Tetragonal Cu2GaVSe4 from first principles

This crystal was built from Cu2GaAlSe4 (I-4; itself made from CuGaSe2 by substitution) by replacing Al by V.

Method
VASP relaxed the cell in PBEsol, with PBE PAW potentials (V_sv, Cu, Ga_d, Se), a 500 eV cutoff, Gaussian smearing of 0.02 eV. That geometry also served for the hybrid HSEsol (our DFT code) and PBE+U (our DFT code; an effective U of 5 eV on Cu d and 4 eV on V d (orthogonalised atomic orbitals)). A copy was also relaxed with the machine-learned potential PET-OMat-S.

Computing times, on virtual CPUs of a shared Intel Xeon (Granite Rapids) server
Method | k-points | One run
PBEsol (VASP) | 6×6×6 | not given
PBE+U (our DFT code) | 6×6×6 | 4.4 min on 1 CPU
r2SCAN (our DFT code) | 6×6×6 | 3.5 min on 2 CPUs
HSEsol (our DFT code) | 3×3×3 | 3.1 min on 2 CPUs
PET-OMat-S | n/a | under 1 s on 1 CPU
One run is the wall time to compute the 8-atom cell from scratch, at fixed geometry with those k-points, plus any analysis of its bands, orbitals and charges, which differs between methods.

The HSEsol k-mesh misses a band edge, which was reached by a step of 0.43 eV along the PBEsol bands. The spins were started parallel, and another order may lie lower.

Structure
The crystal is tetragonal, I-4 (No. 82), with a = 5.538 Å, c = 11.155 Å. Its sites are V 2b (0, 0, 1/2); Cu 2d (1/2, 0, 1/4), 2a (0, 0, 0); Ga 2c (0, 1/2, 1/4); Se 8g (0.252, 0.244, 0.1241). V has 4 Se at 2.41 Å; Ga has 4 Se at 2.43 Å; Cu has 4 Se at 2.38 to 2.39 Å.

Properties
Property | Method and value
Band gap (eV) | PBEsol gives 0.29, HSEsol gives 1.69, PBE+U gives 1.18
Formation energy (eV/atom) | PBEsol gives −0.372, PET-OMat-S gives −0.399
Spin moment per atom (μB) | PBEsol gives 0.25, HSEsol gives 0.25, PBE+U gives 0.25
Volume per atom (Å³) | PBEsol gives 21.38, PET-OMat-S gives 22.49
Bulk modulus (GPa) | PET-OMat-S gives 62

The PBEsol gap is so narrow that the bands may be crossed or inverted.

Stability
At 0 K, PET-OMat-S finds no imaginary vibration in a supercell of 64 atoms.